Tetragonal Mg6AuZn from first principles

The starting structure is a calculated one from the Alexandria database (agm005823591).

How was it computed?
r2SCAN: meta-GGA DFT (our DFT code), gave the structure
PBEsol: plane-wave DFT (our DFT code), relaxed for itself

Computing times, on virtual CPUs of a shared AMD EPYC server
Method | k-points | One run
r2SCAN (our DFT code) | 9×9×9 | 70 s on 1 CPU
PBEsol (our DFT code) | 9×9×9 | 36 s on 1 CPU
mBEEF (VASP) | 9×9×9 | not given
HSE06 (our DFT code) | 7×7×7 | 56 s on 8 CPUs
One run is the wall time to compute the 8-atom cell from scratch, at fixed geometry with those k-points, plus any analysis of its bands, orbitals and charges, which differs between methods.

The resistivity is only the part that phonons cause in a perfect, ordered crystal, by the Boltzmann equation with harmonic phonons and no thermal expansion. In tests, half of 74 compounds measured 1.1 to 2 times r2SCAN's value, or 1.2 to 2.1 times PBEsol's, in part from their defects. A quarter measured more, carbides often several times as much, and a few about a third less than was computed. Spin-orbit coupling is left out, and can matter with Au: in tests with Ta, W, Re, Ir and Pt, leaving it out put the resistivity 4 to 36% low. The mean over directions is the inverse of the mean conductivity, and is near a polycrystal's value.

Where are the atoms?
The crystal is tetragonal (I4/mmm). Its primitive cell in JSON:
{"lattice_angstrom": [[-4.5743, 0.0, 0.0], [0.0, 4.5743, 0.0], [2.2872, -2.2872, -7.6375]], "species": ["Mg", "Mg", "Mg", "Mg", "Mg", "Mg", "Zn", "Au"], "fractional": [[0.7493, 0.7493, 0.4985], [0.2507, 0.2507, 0.5015], [0.8932, 0.3932, 0.7864], [0.1068, 0.6068, 0.2136], [0.3932, 0.8932, 0.7864], [0.6068, 0.1068, 0.2136], [0.5, 0.5, 0.0], [0.0, 0.0, 0.0]]}

What does the calculation predict?
Method | Formation energy (eV/atom) | Volume per atom (Å³) | Resistivity from phonons at 300 K (mean over directions), in μΩ cm | Bulk modulus (GPa)
r2SCAN | −0.174 | 19.98 | 7.43 | n/a
PBEsol | −0.169 | 19.90 | 7.39 | 48

It has no band gap in r2SCAN. It has none in HSE06 either. LAK in the program VASP has no result, as its relaxation didn't settle in 14 steps.

What is known of its stability?
At 0 K, r2SCAN finds no imaginary vibration in a supercell of 216 atoms.